Relaxed structures: PbSe

The crystal structure of PbSe was changed from Pm-3m to Pnma, Cmcm or zinc blende. The composition was held, and the atoms and the lattice relaxed within each structure's symmetry.

PbSe (Pm-3m), unstable to distortion according to a learned potential, relaxed in rev-vdW-DF2 (VASP):
{"group": "Pm-3m", "cell": {"a": 3.75}, "sites": [["Pb", "1a", 0, 0, 0], ["Se", "1b", 0.5, 0.5, 0.5]]}

PbSe (Cmcm), relaxed in rev-vdW-DF2 (VASP):
{"group": "Cmcm", "cell": {"a": 4.282, "b": 11.988, "c": 4.472}, "sites": [["Pb", "4c", 0, 0.3713, 0.75], ["Se", "4c", 0, 0.1339, 0.75]]}

PbSe (F-43m), unstable to distortion according to a learned potential, relaxed in rev-vdW-DF2 (VASP):
{"group": "F-43m", "cell": {"a": 6.846}, "sites": [["Pb", "4a", 0, 0, 0], ["Se", "4d", 0.25, 0.25, 0.75]]}

PbSe (F-43m), unstable to distortion according to a learned potential, relaxed in LDA (Quantum ESPRESSO):
{"group": "F-43m", "cell": {"a": 6.702}, "sites": [["Pb", "4a", 0, 0, 0], ["Se", "4d", 0.25, 0.25, 0.75]]}
